Computed properties of Au3SeF2 (Immm)

Au3SeF2 was modelled from Ag3SeF2 (Immm) by replacing Ag by Au.

Method
Our DFT code relaxed the cell in r2SCAN, with our DFT code's soft PAW datasets, plane waves to 500 eV, Gaussian smearing of 0.1 eV. A copy was also relaxed with the hybrid HSE06 (our DFT code) and PBEsol (our DFT code).

Computing times, on virtual CPUs of a shared Intel Xeon server
Method | k-points | One run
r2SCAN (our DFT code) | 10×10×10 | 2.2 min on 2 CPUs
PBEsol (our DFT code) | 10×10×10 | 2.9 min on 1 CPU
MS-PBEl (VASP) | 10×10×10 | not given
r2SCAN+SOC (our DFT code) | 10×10×10 | 2.9 min on 4 CPUs
HSE06 (our DFT code) | 8×8×8 | 2.2 min on 8 CPUs
HISS (our DFT code) | 8×8×8 | 2 min on 8 CPUs
One run is the wall time to compute the 6-atom cell from scratch, at fixed geometry with those k-points, plus any analysis of its bands, orbitals and charges, which differs between methods.

A machine-learned potential finds that this structure, once disturbed, distorts and gains at least 64 meV per atom. HSE06 tends to make a metal's bands too wide and its moments too large, so a GGA is often nearer to measurement. The density of states is a broadened average over interpolated bands, and can be 20% or more from the value at the Fermi level itself.

Properties
Formation energy (eV/atom): r2SCAN gives −0.418, HSE06 gives −0.331, PBEsol gives −0.283
Volume per atom (Å³): r2SCAN gives 18.14, HSE06 gives 18.74, PBEsol gives 17.93
Density of states at E_F (states/eV per atom): r2SCAN gives 0.21, HSE06 gives 0.16, PBEsol gives 0.22
Highest phonon at Γ (cm⁻¹): r2SCAN gives 271, HSE06 gives 267, PBEsol gives 277

It has no band gap in r2SCAN. It has none in HSE06 or HISS either. The machine-learned potential SevenNet-0 disagrees on the highest TO phonon at Γ, giving 179 cm⁻¹. Local-orbital LDA in the program SIESTA has no result, as its relaxation didn't settle in 14 steps.

Stability
At 0 K, r2SCAN finds it unstable, with imaginary vibration at the zone centre (down to 42i cm⁻¹).

Structure
The crystal is orthorhombic (Immm). Its primitive cell in JSON:
{"lattice_angstrom": [[-3.5859, 0.0, 0.0], [0.0, 4.9478, 0.0], [1.793, -2.4739, -6.1338]], "species": ["F", "F", "Se", "Au", "Au", "Au"], "fractional": [[0.2577, 0.7577, 0.5155], [0.7423, 0.2423, 0.4845], [0.0, 0.5, 0.0], [0.0, 0.0, 0.0], [0.6478, 0.6478, 0.2956], [0.3522, 0.3522, 0.7044]]}